Relaxed structures: Li2InGaTe4

In Li2InGaTe4 at 8 GPa, every Te atom was replaced by S or Se. Each began in the structure of Li2InGaTe4, and the atoms and the lattice relaxed at 8 GPa within its symmetry.

Li2InGaTe4 (I-4), at 8 GPa, relaxed in LDA (GPAW):
{"group": "I-4", "cell": {"a": 5.851, "c": 11.634}, "sites": [["Ga", "2c", 0, 0.5, 0.25], ["In", "2b", 0, 0, 0.5], ["Li", "2a", 0, 0, 0], ["Li", "2d", 0, 0.5, 0.75], ["Te", "8g", 0.2308, 0.7634, 0.8699]]}

Li2InGaS4 (I-4), at 8 GPa, relaxed in r2SCAN (our DFT code):
{"group": "I-4", "cell": {"a": 5.341, "c": 10.48}, "sites": [["Ga", "2c", 0, 0.5, 0.25], ["In", "2b", 0, 0, 0.5], ["Li", "2a", 0, 0, 0], ["Li", "2d", 0, 0.5, 0.75], ["S", "8g", 0.2329, 0.2416, 0.1315]]}

Li2InGaS4 (I-4), at 8 GPa, relaxed in PBEsol (our DFT code):
{"group": "I-4", "cell": {"a": 5.3, "c": 10.438}, "sites": [["Ga", "2c", 0, 0.5, 0.25], ["In", "2b", 0, 0, 0.5], ["Li", "2a", 0, 0, 0], ["Li", "2d", 0, 0.5, 0.75], ["S", "8g", 0.2331, 0.2383, 0.1315]]}

Li2InGaSe4 (I-4), at 8 GPa, relaxed in r2SCAN (our DFT code):
{"group": "I-4", "cell": {"a": 5.576, "c": 10.94}, "sites": [["Ga", "2c", 0, 0.5, 0.25], ["In", "2b", 0, 0, 0.5], ["Li", "2a", 0, 0, 0], ["Li", "2d", 0, 0.5, 0.75], ["Se", "8g", 0.234, 0.2379, 0.131]]}

Li2InGaSe4 (I-4), at 8 GPa, relaxed in PBEsol (our DFT code):
{"group": "I-4", "cell": {"a": 5.527, "c": 10.91}, "sites": [["Ga", "2c", 0, 0.5, 0.25], ["In", "2b", 0, 0, 0.5], ["Li", "2a", 0, 0, 0], ["Li", "2d", 0, 0.5, 0.75], ["Se", "8g", 0.2341, 0.2342, 0.1311]]}

Li2InGaSe4 (I-4), at 8 GPa, relaxed in LDA (GPAW):
{"group": "I-4", "cell": {"a": 5.482, "c": 10.861}, "sites": [["Ga", "2c", 0, 0.5, 0.25], ["In", "2b", 0, 0, 0.5], ["Li", "2a", 0, 0, 0], ["Li", "2d", 0, 0.5, 0.75], ["Se", "8g", 0.233, 0.7644, 0.8695]]}
